Fe3Co4 (I4mm)

The starting structure is that of Co (Fm-3m), with 3/7 of the Co replaced by Fe in one ordered arrangement.

Method
The geometry is from PBEsol (VASP, 450 eV cutoff) under symmetry constraints. Single-point runs followed with r2SCAN (VASP) and PBE (Quantum ESPRESSO). Values from the machine-learned potential MACE-MPA-0 follow a separate relaxation.

Computing times, on virtual CPUs of a shared server
Method | k-points | One run
PBEsol (VASP) | 13×13×13 | not given
PBE (Quantum ESPRESSO) | 13×13×13 | 5 min on 16 CPUs
r2SCAN (VASP) | 13×13×13 | not given
MACE-MPA-0 | n/a | under 1 s on 1 CPU
One run is the wall time to compute the 7-atom cell from scratch, at fixed geometry with those k-points, plus any analysis of its bands, orbitals and charges, which differs between methods.

The density of states is a broadened average over interpolated bands, and can be 20% or more from the value at the Fermi level itself. The spins were started parallel, and another order may lie lower.

Structure
data_Fe3Co4
_symmetry_space_group_name_H-M 'I4mm'
_symmetry_Int_Tables_number 107
_cell_length_a 2.778
_cell_length_b 2.778
_cell_length_c 19.67
_cell_angle_alpha 90
_cell_angle_beta 90
_cell_angle_gamma 90
loop_
_atom_site_label
_atom_site_fract_x
_atom_site_fract_y
_atom_site_fract_z
Fe1 0 0 0.7131
Fe2 0 0 0.2861
Fe3 0 0 0.4298
Co1 0 0 0.999
Co2 0 0 0.5714
Co3 0 0 0.1428
Co4 0 0 0.8578

Properties
Property | Method and value
Formation energy (eV/atom) | PBEsol gives 0.018, MACE-MPA-0 gives 0.002
Bulk modulus (GPa) | MACE-MPA-0 gives 201
Density of states within 0.4 eV of E_F (states/eV per atom) | PBEsol gives 0.96, r2SCAN gives 0.61, PBE gives 0.87

Stability
At 0 K, MACE-MPA-0 finds no imaginary vibration in a supercell of 28 atoms.